Relaxed structures: B2PSb

In B2PSb, every P atom was replaced by N or As. Each began in the structure of B2PSb, and the atoms and the lattice relaxed within its symmetry.

B2AsSb (R3m), held on the lattice of B2PSb, relaxed in LDA (CP2K):
{"group": "R3m", "cell": {"a": 3.436, "c": 33.685}, "sites": [["As", "3a", 0, 0, 0.0596], ["As", "3a", 0, 0, 0.3145], ["B", "3a", 0, 0, 0.2553], ["B", "3a", 0, 0, 0.5004], ["B", "3a", 0, 0, 0.7449], ["B", "3a", 0, 0, 0.9999], ["Sb", "3a", 0, 0, 0.5651], ["Sb", "3a", 0, 0, 0.8103]]}
